Monoclinic MnReO4 from first principles

The starting structure is Materials Project mp-31906.

Method
VASP relaxed the atoms and the lattice in PBE+U, with PBE PAW potentials (O, Mn_pv, Re), a 520 eV cutoff, Gaussian smearing of 0.05 eV, U = 3.9 eV on Mn d and 5×4×3 k-points along the computed cell's own vectors. r2SCAN was run once at that geometry, with no U, from the same starting spins. The spins are collinear and spin–orbit coupling is left out, so no moment has an orbital part. An atom's moment is the part within a sphere round it, so the atoms' moments needn't add up to the cell's. In a test, such moments on V to Ni lay typically 0.2 to 0.4 μB from measured ordered moments. In a test, a search of spin orders like the one below ended with antiparallel spins for three in four known antiferromagnets, and with parallel ones for seven in eight ferromagnets.

Computing times, on virtual CPUs of a shared Intel Xeon server
Method | k-points | Work | Runs | Total CPU time
PBE+U (VASP) | 5×4×3 | 1 cell of 24 atoms, relaxed | 10 | 11 h
r2SCAN (VASP) | 5×4×3 | 1 cell of 24 atoms, fixed geometry | 1 | 86 min
A total includes any relaxation, mostly from another method's geometry, and further runs for band edges, spin states, other properties or references, whose cells and meshes can differ.

In a metal, r2SCAN tends to overstate moments. The PBE+U formation energy is against the pure elements, each relaxed by the same method but with no U on Mn. It includes the fitted corrections of Wang et al. (2021) that the Materials Project uses: −0.687 eV for each O and −1.668 eV for each Mn. In a test on known compounds, such values lay typically 0.05 eV per atom from measured enthalpies, and over 0.18 in one case of ten. It doesn't show whether the crystal is stable against other compounds.

Structure
The crystal is monoclinic (P2/c). Its 24-atom cell in JSON:
{"lattice_angstrom": [[0.2697, 5.1562, -0.01], [0.0213, 0.0099, 5.7218], [9.6671, 0.0039, -0.0359]], "species": ["O", "O", "O", "O", "O", "O", "O", "O", "O", "O", "O", "O", "O", "O", "O", "O", "Mn", "Mn", "Mn", "Mn", "Re", "Re", "Re", "Re"], "fractional": [[0.8877, 0.6299, 0.3688], [0.6123, 0.6299, 0.1312], [0.1123, 0.3701, 0.1312], [0.3877, 0.3701, 0.3688], [0.9427, 0.103, 0.3975], [0.5573, 0.103, 0.1025], [0.4427, 0.897, 0.3975], [0.0573, 0.897, 0.1025], [0.8877, 0.6299, 0.8688], [0.6123, 0.6299, 0.6312], [0.1123, 0.3701, 0.6312], [0.3877, 0.3701, 0.8688], [0.9427, 0.103, 0.8975], [0.5573, 0.103, 0.6025], [0.4427, 0.897, 0.8975], [0.0573, 0.897, 0.6025], [0.75, 0.3238, 0.25], [0.25, 0.6762, 0.25], [0.75, 0.3238, 0.75], [0.25, 0.6762, 0.75], [0.75, 0.8322, 0.5], [0.25, 0.1678, 0.0], [0.75, 0.8322, 0.0], [0.25, 0.1678, 0.5]]}

Spin moments in μB, in the same order of atoms:
PBE+U: −0.03 −0.03 −0.03 −0.03 −0.01 −0.01 −0.01 −0.01 0.03 0.03 0.03 0.03 0.01 0.01 0.01 0.01 4.56 4.56 −4.56 −4.56 0.00 0.00 0.00 0.00
r2SCAN: −0.04 −0.04 −0.04 −0.04 −0.01 −0.01 −0.01 −0.01 0.04 0.04 0.04 0.04 0.01 0.01 0.01 0.01 4.42 4.42 −4.42 −4.42 0.00 0.00 0.00 0.00

Results
Net spin moment of the 24-atom cell: PBE+U gives 0.00 μB, r2SCAN gives 0.00 μB
Formation energy: PBE+U gives −2.051 eV/atom
Volume: PBE+U gives 11.88 Å³ per atom

In PBE+U the state given has antiparallel spins that cancel, and no gap or one of under 0.1 eV. Its spins started with sizes of 5 μB on Mn. The cell was doubled to hold this order. The crystal was first relaxed from a start with parallel spins, and two other patterns of signs were then tried at that geometry. The lower lay 13 meV per atom of Mn below the first state, so it was relaxed in its turn and is the one given. The first had parallel spins, with a net moment of 17.99 μB for this cell. An order that wasn't tried may lie lower. The relaxation kept the symmetry of the atoms and their starting spins. Any distortions of under 0.02 Å were then averaged out. The crystal started in the space group P-1 and ended in P2/c. That change may belong to this one state at 0 K, and need not be seen in a sample.